Relaxed structures: In3Ga2AlSb6

The Al and Ga atoms of In3Ga2AlSb6 were arranged in different patterns on the sites that they share. All patterns used one cell of 24 atoms with 6 of these sites, and the atoms and the lattice relaxed.

In3Ga2AlSb6 (P3m1), P3m1 order with 0% unlike pairs, relaxed in PBEsol:
{"group": "P3m1", "cell": {"a": 4.477, "c": 21.895}, "sites": [["Al", "1b", "1/3", "2/3", 0.3359], ["Ga", "1b", "1/3", "2/3", 0.8266], ["Ga", "1c", "2/3", "1/3", 0.6691], ["In", "1a", 0, 0, 0.5043], ["In", "1a", 0, 0, 0.9945], ["In", "1c", "2/3", "1/3", 0.1698], ["Sb", "1a", 0, 0, 0.1228], ["Sb", "1a", 0, 0, 0.6328], ["Sb", "1b", "1/3", "2/3", 0.4573], ["Sb", "1b", "1/3", "2/3", 0.9478], ["Sb", "1c", "2/3", "1/3", 0.2987], ["Sb", "1c", "2/3", "1/3", 0.7904]]}

In3Ga2AlSb6 (P3m1), P3m1 order with 12% unlike pairs, relaxed in PBEsol:
{"group": "P3m1", "cell": {"a": 4.476, "c": 43.826}, "sites": [["Al", "1a", 0, 0, 0.1676], ["Al", "1a", 0, 0, 0.4138], ["Ga", "1a", 0, 0, 0.6682], ["Ga", "1a", 0, 0, 0.9131], ["Ga", "1c", "2/3", "1/3", 0.3344], ["Ga", "1c", "2/3", "1/3", 0.8345], ["In", "1b", "1/3", "2/3", 0.2517], ["In", "1b", "1/3", "2/3", 0.498], ["In", "1b", "1/3", "2/3", 0.752], ["In", "1b", "1/3", "2/3", 0.9971], ["In", "1c", "2/3", "1/3", 0.0847], ["In", "1c", "2/3", "1/3", 0.5855], ["Sb", "1a", 0, 0, 0.2283], ["Sb", "1a", 0, 0, 0.4746], ["Sb", "1a", 0, 0, 0.7285], ["Sb", "1a", 0, 0, 0.9737], ["Sb", "1b", "1/3", "2/3", 0.0611], ["Sb", "1b", "1/3", "2/3", 0.3159], ["Sb", "1b", "1/3", "2/3", 0.562], ["Sb", "1b", "1/3", "2/3", 0.8163], ["Sb", "1c", "2/3", "1/3", 0.149], ["Sb", "1c", "2/3", "1/3", 0.3952], ["Sb", "1c", "2/3", "1/3", 0.6498], ["Sb", "1c", "2/3", "1/3", 0.8951]]}
